Relaxed structures: Cd4SSeTe2

In Cd4SSeTe2, every Cd atom was replaced by Mg, Zn or Ge. Each began in the structure of Cd4SSeTe2, and the atoms and the lattice relaxed within its symmetry.

Cd4SSeTe2 (P-4m2), relaxed in LDA (GPAW):
{"group": "P-4m2", "cell": {"a": 4.345, "c": 12.202}, "sites": [["Cd", "2g", 0, 0.5, 0.1072], ["Cd", "2g", 0, 0.5, 0.6196], ["S", "1b", 0.5, 0.5, 0], ["Se", "1c", 0.5, 0.5, 0.5], ["Te", "2e", 0, 0, 0.2439]]}

Ge4SSeTe2 (P-4m2), unstable to distortion according to a learned potential, relaxed in LDA (GPAW):
{"group": "P-4m2", "cell": {"a": 4.989, "c": 7.632}, "sites": [["Ge", "2g", 0, 0.5, 0.0307], ["Ge", "2g", 0, 0.5, 0.5961], ["S", "1b", 0.5, 0.5, 0], ["Se", "1c", 0.5, 0.5, 0.5], ["Te", "2e", 0, 0, 0.2399]]}
